Relaxed structures: SrZn13

One point defect at a time was put into SrZn13: Zn vacancy (12-fold site); Sr interstitial. The perfect cell has 28 atoms. Its lattice was held, and the atoms relaxed.

A neutral Sr interstitial in SrZn13 (Fm-3c), 28-atom cell, relaxed in PBEsol (GPAW):
{"group": "C2", "cell": {"a": 14.718, "b": 8.497, "c": 8.497, "beta": 125.26}, "sites": [["Sr", "2a", 0, 0.7474, 0], ["Sr", "2b", 0, 0.0501, 0.5], ["Sr", "2b", 0, 0.3645, 0.5], ["Zn", "4c", 0.068, 0.6677, 0.6942], ["Zn", "4c", 0.0692, 0.374, 0.1838], ["Zn", "4c", 0.0717, 0.1416, 0.9467], ["Zn", "4c", 0.0954, 0.8377, 0.4013], ["Zn", "4c", 0.1271, 0.4493, 0.9454], ["Zn", "4c", 0.1274, 0.0779, 0.2934], ["Zn", "4c", 0.1406, 0.5693, 0.4484], ["Zn", "4c", 0.1475, 0.914, 0.8667], ["Zn", "4c", 0.2225, 0.2935, 0.5441], ["Zn", "4c", 0.2287, 0.2004, 0.9087], ["Zn", "4c", 0.2417, 0.4714, 0.7939], ["Zn", "4c", 0.2482, 0.7592, 0.7512], ["Zn", "4c", 0.2494, 0.5379, 0.3057]]}
